Computed properties of Ba4Mg2In2Si3Ge (Fmm2)

Ba4Mg2In2Si3Ge was built from Ba2MgInGe2 (Pm; itself made from BaInGe by substitution) by replacing 75% of the Ge by Si in an ordered pattern.

We optimised the atoms and lattice with plane-wave PBEsol, keeping the symmetry. For comparison we relaxed it with the machine-learned potential PET-MAD-S 1.6 and r2SCAN.

Computing times, on virtual CPUs of a shared Intel Xeon (Granite Rapids) server
Method | k-points | One run
PBEsol | 5×5×5 | 64 s on 1 CPU
r2SCAN | 5×5×5 | 2 min on 1 CPU
PET-MAD-S 1.6 | n/a | under 1 s on 1 CPU
One run is the wall time to compute the 12-atom cell from scratch, at fixed geometry with those k-points, plus any analysis of its bands, orbitals and charges, which differs between methods.

The density of states is a broadened average over interpolated bands, and can be 20% or more from the value at the Fermi level itself.

The crystal is orthorhombic (Fmm2). Its primitive cell in POSCAR format:
Ba4Mg2In2Si3Ge
1.0
-4.939 4.5711 0
4.939 4.5711 0
0 -4.5711 -7.9135
Mg Si Ge In Ba
2 3 1 2 4
Direct
0.663 0.163 0.8259
0.1651 0.6651 0.8303
0.3344 0.8344 0.67
0.8355 0.3355 0.67
0.3324 0.8324 0.1648
0.8309 0.3309 0.1619
0.1722 0.6722 0.3391
0.6669 0.1669 0.3391
0.2519 0.2519 0.0039
0.7519 0.7519 0.0039
0.7495 0.7462 0.4956
0.2462 0.2495 0.4956

Method | Formation energy (eV/atom) | Volume per atom (Å³) | Bulk modulus (GPa) | Density of states within 0.4 eV of E_F (states/eV per atom)
PBEsol | −0.388 | 29.78 | n/a | 0.49
PET-MAD-S 1.6 | −0.489 | 30.75 | 40 | n/a
r2SCAN | −0.463 | 31.03 | n/a | 0.42

It has no band gap in PBEsol.

At 0 K, PET-MAD-S 1.6 finds no imaginary vibration in a supercell of 48 atoms.